Crystal record: Mg2Cd2Te3S (Pm)

This crystal was modelled from MgCdTe2 (Pm) by replacing 25% of the Te by S in an ordered pattern.

How was it computed?
r2SCAN: meta-GGA DFT, gave the structure
HSE06: hybrid DFT, at the r2SCAN geometry
PBEsol: plane-wave DFT, relaxed for itself

Computing times, on virtual CPUs of a shared AMD EPYC server
Method | k-points | One run
r2SCAN | 4×6×4 | 1.8 min on 1 CPU
PBEsol | 4×6×4 | 66 s on 1 CPU
RS-DDH | 2×3×2 | 72 s on 1 CPU
HSE06 | 3×4×3 | 92 s on 2 CPUs
One run is the wall time to compute the 8-atom cell from scratch, at fixed geometry with those k-points, plus any analysis of its bands, orbitals and charges, which differs between methods. One run of RS-DDH leaves out the run for its permittivity. Semilocal runs correct the energies, forces and stresses of HSE06 for a coarse k-mesh, and a single run's time leaves them out.

Spin-orbit coupling is left out of the properties listed below, though the crystal holds Te. The formation energy's elemental references include the S8 molecule. The HSE06 k-mesh is coarse, which can put its gap about 0.05 eV off.

What does the calculation predict?
Property | r2SCAN | HSE06 | PBEsol
Band gap (eV) | 1.88 | 2.25 | 1.39
Formation energy (eV/atom) | −0.833 | n/a | −0.638
Volume per atom (Å³) | 34.15 | n/a | 33.04
Mean static permittivity | 7.7 | n/a | 8.5
Bulk modulus (GPa) | n/a | n/a | 21
Harmonic-mean electron mass (m_e) | 0.159 | 0.159 | 0.128

In r2SCAN the gap is direct; the valence edge is mainly Te p.

What is known of its stability?
At 0 K, r2SCAN finds no imaginary vibration at the zone centre. Its r2SCAN energy of mixing from MgCdTe2 and MgCdS2 in the Pm structure is +4 meV/atom.

Where are the atoms?
data_Mg2Cd2Te3S
_symmetry_space_group_name_H-M 'Pm'
_symmetry_Int_Tables_number 6
_cell_length_a 7.96
_cell_length_b 4.589
_cell_length_c 8.034
_cell_angle_alpha 90
_cell_angle_beta 111.39
_cell_angle_gamma 90
loop_
_atom_site_label
_atom_site_fract_x
_atom_site_fract_y
_atom_site_fract_z
Mg1 0.0037 0 0.9895
Mg2 0.7526 0.5 0.7332
Cd1 0.48 0 0.4846
Cd2 0.5156 0.5 0.9968
S1 0.8371 0 0.6629
Te1 0.3817 0 0.1121
Te2 0.8976 0.5 0.1198
Te3 0.3614 0.5 0.6135